Relaxed structures: Li2Cu2TiS4

In Li2Cu2TiS4, every Ti atom was replaced by Mo, Sn or W. Each began in the structure of Li2Cu2TiS4, and the atoms and the lattice relaxed within its symmetry.

Li2Cu2TiS4 (I-42m), relaxed in PBE (VASP):
{"group": "I-42m", "cell": {"a": 5.682, "c": 10.273}, "sites": [["Cu", "4e", 0, 0, 0.2662], ["Li", "4c", 0, 0.5, 0], ["S", "8i", 0.2323, 0.2323, 0.1293], ["Ti", "2a", 0, 0, 0]]}
